B6PAs3Sb2 (P3m1)

B6PAs3Sb2 was modelled from Ga6PAs3Sb2 (P3m1; itself made from GaAs by substitution) by replacing Ga by B.

Structure relaxed by r2SCAN in our DFT code. Also run on that structure: the hybrid HSE06 (VASP).

Computing times, on virtual CPUs of a shared AMD EPYC server
Method | k-points | One run
r2SCAN (our DFT code) | 8×8×2 | 44 s on 1 CPU
r2SCAN+D4 (our DFT code) | 8×8×2 | 21 s on 1 CPU
HISS (our DFT code) | 5×5×1 | 49 s on 1 CPU
HSE06 (VASP) | 5×5×1 | not given
One run is the wall time to compute the 12-atom cell from scratch, at fixed geometry with those k-points, plus any analysis of its bands, orbitals and charges, which differs between methods.

Spin-orbit coupling is left out of the properties listed below, though the crystal holds Sb. The formation energy's elemental references include orthorhombic P. For the thermal conductivity, force constants were fitted to randomly displaced supercells, with k-meshes of their own, for the phonons' Boltzmann equation with three-phonon, four-phonon and isotope scattering. The crystal is perfect, ordered and at its 0 K volume, and conduction and scattering by electrons are left out. With r2SCAN or PBEsol, half of about 90 measured crystals came within a fifth and nine in ten within a factor of 2, not counting the softest and most anharmonic, for which no value is given. A random alloy can conduct several times less than an ordered one, and tens of times less if its masses differ widely. A learned potential lacks long-range dipole forces, and is typically 10 to 25% from DFT.

The crystal is trigonal (P3m1). Its primitive cell in POSCAR format:
B6PAs3Sb2
1.0
3.4512 0 0
-1.7256 2.9889 0
0 0 17.1861
P B As Sb
1 6 3 2
Direct
0.3333 0.6667 0.7896
0.3333 0.6667 0.3307
0.6667 0.3333 0.169
0.3333 0.6667 0.6758
0.6667 0.3333 0.4922
0.3333 0.6667 0.0089
0.6667 0.3333 0.8256
0.3333 0.6667 0.1289
0.6667 0.3333 0.2906
0.3333 0.6667 0.4526
0.6667 0.3333 0.625
0.6667 0.3333 0.959

Property | r2SCAN | HSE06
Band gap (eV) | 0.63 | 1.11
Formation energy (eV/atom) | 0.076 | n/a
Volume per atom (Å³) | 14.77 | n/a
Mean lattice thermal conductivity at 300 K (W/(m K)) | 231.1 | n/a

In r2SCAN the gap is indirect; the valence edge is mainly B p and Sb p. GAM in the program VASP disagrees on the formation energy, giving 0.270 eV/atom.

At 0 K, r2SCAN finds no imaginary vibration at the zone centre. In r2SCAN it is unstable against its elements.